Relaxed structures: Zr2Ta3C5

Films of Zr2Ta3C5 were cut with (001) or (110) faces. Each has the bulk's composition, and bare surfaces. Indices refer to the conventional cell of the ordered crystal (I4/mmm). On the cubic axes of the simpler crystal in which Zr and Ta aren't told apart, (001) is of the type {100} and (110) is of the type {100}. The in-plane lattice was held at the bulk's, and all atoms relaxed.

The (001) surface of Zr2Ta3C5 (I4/mmm), 11.3 Å film, relaxed in r2SCAN (VASP):
10
Lattice="3.2268 0 0 0 3.2268 0 0 0 21.9897" pbc="T T F"
C 0 0 6.541
Zr 1.613 1.613 6.564
Ta 0 0 8.804
C 1.613 1.613 8.767
C 0 0 10.995
Ta 1.613 1.613 10.995
Ta 0 0 13.185
C 1.613 1.613 13.222
C 0 0 15.448
Zr 1.613 1.613 15.426

The (001) surface of Zr2Ta3C5 (I4/mmm), 11.3 Å film, relaxed in PBEsol (Quantum ESPRESSO):
10
Lattice="3.2013 0 0 0 3.2013 0 0 0 21.9897" pbc="T T F"
C 0 0 6.561
Zr 1.601 1.601 6.591
Ta 0 0 8.81
C 1.601 1.601 8.779
C 0 0 10.995
Ta 1.601 1.601 10.995
Ta 0 0 13.179
C 1.601 1.601 13.21
C 0 0 15.429
Zr 1.601 1.601 15.399

The (110) surface of Zr2Ta3C5 (I4/mmm), 9.1 Å film, relaxed in r2SCAN (VASP):
40
Lattice="11.6111 -0.0019 0 -0.896 4.4745 0 0 0 19.7967" pbc="T T F"
C 4.359 0.873 6.377
Zr 6.765 1.355 6.438
Zr 3.95 3.118 6.438
C 6.356 3.6 6.377
C 0 0 6.535
C 9.019 1.806 6.504
C 1.696 2.667 6.504
Ta 2.168 0.434 6.675
Ta -0.448 2.237 6.712
Ta 8.547 4.038 6.675
C 2.19 0.439 8.728
Zr 4.471 0.895 8.745
C 6.757 1.353 8.68
C -0.448 2.237 8.739
C 3.958 3.12 8.68
Zr 6.244 3.577 8.745
C 8.525 4.034 8.728
Ta 8.913 1.785 8.839
Ta 1.802 2.688 8.839
Ta 0 0 8.863
Ta -0.448 2.237 10.934
Ta 2.25 0.451 10.957
Ta 8.465 4.022 10.957
C 0 0 11.058
C 4.406 0.882 11.117
Zr 6.692 1.34 11.051
C 8.973 1.797 11.068
C 1.742 2.676 11.068
Zr 4.023 3.132 11.051
C 6.309 3.59 11.117
Ta 0 0 13.084
Ta 8.995 1.801 13.122
Ta 1.72 2.671 13.122
C 2.144 0.429 13.293
C -0.448 2.237 13.262
C 8.571 4.043 13.293
Zr 4.398 0.881 13.359
C 6.804 1.362 13.42
C 3.911 3.11 13.42
Zr 6.317 3.592 13.359

The (110) surface of Zr2Ta3C5 (I4/mmm), 9.1 Å film, relaxed in PBEsol (Quantum ESPRESSO):
40
Lattice="11.5293 0.0001 0 -0.8889 4.4392 0 0 0 19.7967" pbc="T T F"
C 4.339 0.869 6.4
C 6.302 3.57 6.4
C 0 0 6.549
Zr 6.71 1.344 6.47
C 8.948 1.792 6.521
C 1.692 2.647 6.521
Zr 3.931 3.096 6.47
Ta 2.158 0.432 6.691
Ta -0.444 2.22 6.724
Ta 8.482 4.007 6.691
C 2.177 0.436 8.743
C 6.706 1.343 8.693
C 3.934 3.096 8.693
C 8.463 4.003 8.743
Zr 4.439 0.889 8.758
Ta 8.854 1.773 8.839
C -0.444 2.22 8.751
Ta 1.786 2.666 8.839
Zr 6.202 3.55 8.758
Ta 0 0 8.861
Ta -0.444 2.22 10.936
C 0 0 11.045
Ta 2.231 0.447 10.957
Zr 6.646 1.331 11.039
Zr 3.994 3.108 11.039
Ta 8.41 3.993 10.957
C 4.379 0.877 11.103
C 8.908 1.784 11.054
C 1.733 2.656 11.054
C 6.262 3.562 11.103
Ta 0 0 13.073
Ta 8.927 1.787 13.106
Ta 1.714 2.652 13.106
C -0.444 2.22 13.247
C 2.136 0.428 13.276
Zr 4.375 0.876 13.326
Zr 6.265 3.563 13.326
C 8.504 4.011 13.276
C 6.746 1.351 13.397
C 3.894 3.088 13.397
